Computed properties of AuRhTe2 (R-3m)

The starting structure is a calculated one from the Alexandria database (agm002779082).

We optimised the atoms and lattice with plane-wave PBEsol in our DFT code, keeping the symmetry. For comparison we relaxed it with the machine-learned potential MACE-MPA-0.

Computing times, on virtual CPUs of a shared AMD EPYC server
Method | k-points | One run
PBEsol (our DFT code) | 11×11×11 | 45 s on 1 CPU
r2SCAN (our DFT code) | 11×11×11 | 44 s on 1 CPU
MS1 (VASP) | 11×11×11 | not given
HSE06 (our DFT code) | 9×9×9 | 85 s on 8 CPUs
MACE-MPA-0 | n/a | under 1 s on 1 CPU
PBEsol+DMFT (w2dynamics) | 10×10×10 | not given
One run is the wall time to compute the 4-atom cell from scratch, at fixed geometry with those k-points, plus any analysis of its bands, orbitals and charges, which differs between methods. DMFT's k-points and times are for primitive cells, which can have fewer atoms, and one run covers its bands and all the iterations of its loop.

The plasma energy is the unscreened one, from the bands' slopes on the Fermi surface, which was sampled on a fine grid of its own, and not on the k-mesh. It is not the plasmon's energy, which is shifted by transitions between bands. Among metals that have been measured, Drude fits to optical data mostly come within 10% of such values for simple and noble metals. They are up to about 40% lower for transition metals and their compounds, and lower still for strongly correlated ones. The mean over directions is a root mean square. Spin-orbit coupling can matter with Au: in tests on metals with 5d elements, it lowered the plasma energy by 5% typically and 17% at most. The product ρλ of resistivity and mean free path follows from the Fermi surface alone, which was sampled on a fine grid of its own, and not on the k-mesh. It assumes one mean free path λ for all electrons, and gives neither ρ nor λ by itself. The smaller it is, the less resistivity a thin film's or wire's surfaces add. As a guide to real films it is rough: among metals that have been measured, fits to resistivity against thickness match it for some, and are larger for most, at times tenfold. The mean over directions is a harmonic one. Spin-orbit coupling can matter with Au: in tests on W and Pt, it raised ρλ by 10 to 25%.

Property | PBEsol | MACE-MPA-0
Formation energy (eV/atom) | −0.167 | −0.286
Volume per atom (Å³) | 26.35 | 27.41
Drude plasma energy (mean over directions), in eV | 1.83 | n/a
Resistivity times mean free path, ρλ (mean over directions), in 10⁻¹⁶ Ω m² | 62.1 | n/a

It has no band gap in PBEsol, and the states at the Fermi level are mainly Te p and Rh d. Local-orbital AM05 in the program SIESTA disagrees on the formation energy, giving −0.020 eV/atom. Dynamical mean-field theory (PBEsol+DMFT in w2dynamics; U = 4.5 eV and J = 0.67 eV on Rh d; a static U of 2 eV on Te p) describes the paramagnet at 600 K. Such results depend on U and J, and some true Mott insulators stay metals. The paramagnet is a Fermi liquid. It has a mass enhancement of 1.0 and no large unscreened d moment.

At 0 K, PBEsol finds an imaginary vibration in a supercell of 256 atoms, which may only come from too few k-points, though r2SCAN in our DFT code finds no imaginary vibration at the zone centre.

data_AuRhTe2
_symmetry_space_group_name_H-M 'R-3m'
_symmetry_Int_Tables_number 166
_cell_length_a 3.966
_cell_length_b 3.966
_cell_length_c 23.218
_cell_angle_alpha 90
_cell_angle_beta 90
_cell_angle_gamma 120
loop_
_atom_site_label
_atom_site_fract_x
_atom_site_fract_y
_atom_site_fract_z
Rh1 0 0 0.5
Te1 0 0 0.1108
Au1 0 0 0